FeOsRhGe (F-43m)

This crystal was modelled from MnRuRhGe (F-43m) by replacing Mn by Fe, then replacing Ru by Os.

Method
Structure relaxed by PBEsol in our DFT code. Relaxed separately: the hybrid HSE06 (our DFT code), the machine-learned potential SevenNet-0 and r2SCAN (VASP).

Computing times, on virtual CPUs of a shared AMD EPYC server
Method | k-points | One run
PBEsol (our DFT code) | 11×11×11 | 32 s on 1 CPU
r2SCAN (VASP) | 11×11×11 | not given
MS-PBEl (VASP) | 11×11×11 | not given
HSE06 (our DFT code) | 9×9×9 | 68 s on 8 CPUs
HISS (our DFT code) | 9×9×9 | 54 s on 8 CPUs
RPA@PBEsol (VASP) | n/a | not given
SevenNet-0 | n/a | under 1 s on 1 CPU
PBEsol+DMFT (w2dynamics) | 18×18×18 | not given
One run is the wall time to compute the 4-atom cell from scratch, at fixed geometry with those k-points, plus any analysis of its bands, orbitals and charges, which differs between methods. The RPA's time for a cell covers about twenty starts of its program, on the primitive cell and several k-meshes, which count as one run. DMFT's k-points and times are for primitive cells, which can have fewer atoms, and one run covers its bands and all the iterations of its loop.

The Fermi velocity is from interpolated bands, which at times puts it 10 to 20% too low. HSE06 tends to make a metal's bands too wide and its moments too large, so a GGA is often nearer to measurement. The density of states is a broadened average over interpolated bands, and can be 20% or more from the value at the Fermi level itself. Bulk FeOsRhGe was computed with parallel spins. At its relaxed geometry under PBEsol, one antiparallel start ends about 30 meV per magnetic atom higher, and no other order was tried.

Structure
Cubic, F-43m (No. 216), with a = 5.961 Å
Fe 4a (0, 0, 0)
Ge 4b (0, 0, 1/2)
Os 4c (1/4, 1/4, 1/4)
Rh 4d (1/4, 1/4, 3/4)

Properties
Property | PBEsol | HSE06 | SevenNet-0 | r2SCAN
Formation energy (eV/atom) | −0.037 | −0.331 | −0.140 | −0.135
Spin moment per atom (μB) | 1.00 | 1.20 | n/a | 1.10
Volume per atom (Å³) | 13.24 | 13.50 | 13.86 | 13.53
Bulk modulus (GPa) | 251 | 245 | n/a | n/a
Density of states at E_F (states/eV per atom) | 0.82 | 0.36 | n/a | 0.44
Shear modulus (GPa) | 82 | 85 | n/a | n/a
Debye temperature from elasticity (K) | 352 | 359 | n/a | n/a
Highest phonon at Γ (cm⁻¹) | 230 | 244 | 223 | 237
Mean Fermi velocity (10⁵ m/s) | 2.5 | n/a | n/a | 3.2

It has no band gap in PBEsol, and the states at the Fermi level are mainly Fe d and Rh d. It has none in HSE06 or HISS either. Dynamical mean-field theory (PBEsol+DMFT in w2dynamics; U = 6.6 eV and J = 0.82 eV on Fe d; U = 4.5 eV and J = 0.67 eV on Rh d) describes the paramagnet at 600 K. Such results depend on U and J. The paramagnet is a bad metal, in which d electrons of Fe scatter too strongly to form quasiparticles, so it has no mass enhancement. It has unscreened d moments of up to 2.7 μB.

Stability
At 0 K, PBEsol finds no imaginary vibration at the zone centre, though SevenNet-0 finds it unstable against strain. The RPA's numerical error is about 5 meV per atom in a crystal with a clear gap and 15 in one without (40 in a magnetic metal), or at times three times that, so it doesn't resolve smaller differences. Its formation energies count from magnetic elements whose own energies can be 0.1 to 0.2 eV per atom off. In RPA@PBEsol (VASP), at the PBEsol geometry and so with some strain energy, this crystal's formation energy from the elements is −0.094 eV/atom.